Relaxed structures: Y4Ru3In

In Y4Ru3In, one In atom in 4 was replaced by Ga or Ge. All runs used one cell of 32 atoms, in which the atoms and the lattice relaxed.

Y4Ru3In (P4/mmm), relaxed in PBEsol (VASP):
{"group": "P4/mmm", "cell": {"a": 4.818, "c": 7.05}, "sites": [["In", "1d", 0.5, 0.5, 0.5], ["Ru", "1a", 0, 0, 0], ["Ru", "1b", 0, 0, 0.5], ["Ru", "1c", 0.5, 0.5, 0], ["Y", "4i", 0, 0.5, 0.233]]}

Ga substituting for In in Y4Ru3In (P4/mmm), 1 in 4, relaxed in r2SCAN (VASP):
{"group": "I4/mmm", "cell": {"a": 9.745, "c": 14.148}, "sites": [["Ga", "2b", 0, 0, 0.5], ["In", "2a", 0, 0, 0], ["In", "4c", 0, 0.5, 0], ["Ru", "4d", 0, 0.5, 0.25], ["Ru", "4e", 0, 0, 0.2499], ["Ru", "8f", 0.25, 0.25, 0.25], ["Ru", "8h", 0.2493, 0.2493, 0], ["Y", "16n", 0, 0.2464, 0.3695], ["Y", "16n", 0, 0.2508, 0.1344]]}

Ga substituting for In in Y4Ru3In (P4/mmm), 1 in 4, relaxed in PBEsol (VASP):
{"group": "I4/mmm", "cell": {"a": 9.628, "c": 13.983}, "sites": [["Ga", "2b", 0, 0, 0.5], ["In", "2a", 0, 0, 0], ["In", "4c", 0, 0.5, 0], ["Ru", "4d", 0, 0.5, 0.25], ["Ru", "4e", 0, 0, 0.2498], ["Ru", "8f", 0.25, 0.25, 0.25], ["Ru", "8h", 0.2493, 0.2493, 0], ["Y", "16n", 0, 0.2465, 0.3695], ["Y", "16n", 0, 0.2508, 0.1343]]}

Ge substituting for In in Y4Ru3In (P4/mmm), 1 in 4, relaxed in r2SCAN (VASP):
{"group": "I4/mmm", "cell": {"a": 9.741, "c": 14.154}, "sites": [["Ge", "2b", 0, 0, 0.5], ["In", "2a", 0, 0, 0], ["In", "4c", 0, 0.5, 0], ["Ru", "4d", 0, 0.5, 0.25], ["Ru", "4e", 0, 0, 0.248], ["Ru", "8f", 0.25, 0.25, 0.25], ["Ru", "8h", 0.2484, 0.2484, 0], ["Y", "16n", 0, 0.2461, 0.3691], ["Y", "16n", 0, 0.2509, 0.134]]}

Ge substituting for In in Y4Ru3In (P4/mmm), 1 in 4, relaxed in PBEsol (VASP):
{"group": "I4/mmm", "cell": {"a": 9.623, "c": 13.994}, "sites": [["Ge", "2b", 0, 0, 0.5], ["In", "2a", 0, 0, 0], ["In", "4c", 0, 0.5, 0], ["Ru", "4d", 0, 0.5, 0.25], ["Ru", "4e", 0, 0, 0.2477], ["Ru", "8f", 0.25, 0.25, 0.25], ["Ru", "8h", 0.2487, 0.2487, 0], ["Y", "16n", 0, 0.246, 0.3692], ["Y", "16n", 0, 0.251, 0.1339]]}
